Relaxed structures: Mo2SSe2Te

One point defect at a time was put into strained Mo2SSe2Te: Te-on-S antisite; Se vacancy (site 1 of 2); Mo vacancy (next to 3 Se and 3 Te). The perfect cell has 24 atoms. Its lattice was held, and the atoms relaxed.

A neutral Te-on-S antisite in Mo2SSe2Te (P3m1), under +1.6% of biaxial strain in the (0001) plane, 24-atom cell, relaxed in PBE+D3(BJ) (VASP):
{"group": "P3m1", "cell": {"a": 6.698, "c": 12.737}, "sites": [["Mo", "1a", 0, 0, 0.2558], ["Mo", "1c", "2/3", "1/3", 0.7394], ["Mo", "3d", 0.0088, 0.5044, 0.2548], ["Mo", "3d", 0.1661, 0.3321, 0.7403], ["S", "3d", 0.1669, 0.3338, 0.3724], ["Se", "1a", 0, 0, 0.6109], ["Se", "1c", "2/3", "1/3", 0.1298], ["Se", "3d", 0.0027, 0.5013, 0.6124], ["Se", "3d", 0.1655, 0.331, 0.1238], ["Te", "1a", 0, 0, 0.8886], ["Te", "1c", "2/3", "1/3", 0.4], ["Te", "3d", 0.5004, 0.0008, 0.8881]]}

A neutral Se vacancy (site 1 of 2) in Mo2SSe2Te (P3m1), under +1.6% of biaxial strain in the (0001) plane, 24-atom cell, relaxed in PBE+D3(BJ) (VASP):
{"group": "P3m1", "cell": {"a": 6.698, "c": 12.737}, "sites": [["Mo", "1a", 0, 0, 0.2616], ["Mo", "1c", "2/3", "1/3", 0.7353], ["Mo", "3d", 0, 0.5, 0.2619], ["Mo", "3d", 0.1611, 0.3221, 0.7367], ["S", "1c", "2/3", "1/3", 0.3788], ["S", "3d", 0.1664, 0.3328, 0.3786], ["Se", "1c", "2/3", "1/3", 0.1312], ["Se", "3d", 0.1668, 0.3337, 0.131], ["Se", "3d", 0.5001, 0.0003, 0.6089], ["Te", "1a", 0, 0, 0.887], ["Te", "3d", 0.0046, 0.5023, 0.8821]]}

A neutral Mo vacancy (next to 3 Se and 3 Te) in Mo2SSe2Te (P3m1), under +1.6% of biaxial strain in the (0001) plane, 24-atom cell, spin-polarized, relaxed in PBE+D3(BJ) (VASP):
{"group": "P3m1", "cell": {"a": 6.698, "c": 12.737}, "sites": [["Mo", "1a", 0, 0, 0.2639], ["Mo", "3d", 0.0001, 0.5001, 0.2625], ["Mo", "3d", 0.1659, 0.3319, 0.7296], ["S", "1c", "2/3", "1/3", 0.3788], ["S", "3d", 0.1675, 0.335, 0.3797], ["Se", "1a", 0, 0, 0.602], ["Se", "1c", "2/3", "1/3", 0.1318], ["Se", "3d", 0.1661, 0.3321, 0.1318], ["Se", "3d", 0.5095, 0.019, 0.6149], ["Te", "1a", 0, 0, 0.8794], ["Te", "3d", 0.5023, 0.0047, 0.8838]]}
